Magnetic moments of Ca2NiWO6 (P21/c)

The starting structure is Materials Project mp-19114.

Method
VASP relaxed the atoms and the lattice in PBE+U, with PBE PAW potentials (O, Ca_pv, Ni_pv, W_sv), a 520 eV cutoff, Gaussian smearing of 0.05 eV, U = 6.2 eV on Ni d, U = 6.2 eV on W d and 5×4×3 k-points along the computed cell's own vectors. r2SCAN was run once at that geometry, with no U, from the same starting spins. The spins are collinear and spin–orbit coupling is left out, so no moment has an orbital part. An atom's moment is the part within a sphere round it, so the atoms' moments needn't add up to the cell's. In a test, such moments on V to Ni lay typically 0.2 to 0.4 μB from measured ordered moments. In a test, a search of spin orders like the one below ended with antiparallel spins for three in four known antiferromagnets, and with parallel ones for seven in eight ferromagnets.

Computing times, on virtual CPUs of a shared server
Method | k-points | Work | Runs | Total CPU time
PBE+U (VASP) | 5×4×3 | 1 cell of 20 atoms, relaxed | 3 | 74 min
r2SCAN (VASP) | 5×4×3 | 1 cell of 20 atoms, fixed geometry | 1 | 45 min
A total includes any relaxation, mostly from another method's geometry, and further runs for band edges, spin states, other properties or references, whose cells and meshes can differ.

The PBE+U formation energy is against the pure elements, each relaxed by the same method but with no U on Ni or W. It includes the fitted corrections of Wang et al. (2021) that the Materials Project uses: −0.687 eV for each O, −2.541 eV for each Ni and −4.438 eV for each W. In a test on known compounds, such values lay typically 0.05 eV per atom from measured enthalpies, and over 0.18 in one case of ten. It doesn't show whether the crystal is stable against other compounds.

Structure
The crystal is monoclinic (P21/c). Its 20-atom cell in fractional coordinates:
a, b, c = 5.449, 5.624, 9.463 Å; α, β, γ = 90°, 124.74°, 90°
O 0.2426 0.2147 0.0524
O 0.7574 0.7147 0.4476
O 0.7574 0.7853 0.9476
O 0.2426 0.2853 0.5524
O 0.6653 0.306 0.9545
O 0.3347 0.806 0.5455
O 0.3347 0.694 0.0455
O 0.6653 0.194 0.4545
O 0.8535 0.0312 0.2588
O 0.1465 0.5312 0.2412
O 0.8535 0.4688 0.7588
O 0.1465 0.9688 0.7412
Ca 0.7338 0.4461 0.2471
Ca 0.2662 0.9461 0.2529
Ca 0.2662 0.5539 0.7529
Ca 0.7338 0.0539 0.7471
Ni 0.5 0 0
Ni 0.5 0.5 0.5
W 0 0 0.5
W 0 0.5 0

Spin moments in μB, in the same order of atoms:
PBE+U: 0.02 0.02 0.02 0.02 0.02 0.02 0.02 0.02 0.02 0.02 0.02 0.02 0.00 0.00 0.00 0.00 1.80 1.80 0.05 0.05
r2SCAN: 0.05 0.05 0.05 0.05 0.04 0.04 0.04 0.04 0.04 0.04 0.04 0.04 0.00 0.00 0.00 0.00 1.69 1.69 0.04 0.04

Results
Net spin moment of the 20-atom cell: PBE+U gives 4.00 μB, r2SCAN gives 4.00 μB
Formation energy: PBE+U gives −2.637 eV/atom
Volume: PBE+U gives 11.92 Å³ per atom

In PBE+U the state given has parallel spins, and a gap at the computed k-points. Its spins started with sizes of 3 μB on Ni and 0.6 μB on W. The crystal was first relaxed from a start with parallel spins, and one other pattern of signs was then tried at that geometry. The first state is the one given. The other had antiparallel spins that cancel, and lay within 1 meV per atom of Ni of it, above or below. So small a difference leaves the true order open. The relaxation kept the symmetry of the atoms and their starting spins. Any distortions of under 0.02 Å were then averaged out.

Experiment
The measured ordered moment of Ni is 1.94 μB at 10 K (Eriksson et al., 2006; it includes the orbital moment), while PBE+U gives 1.80 μB.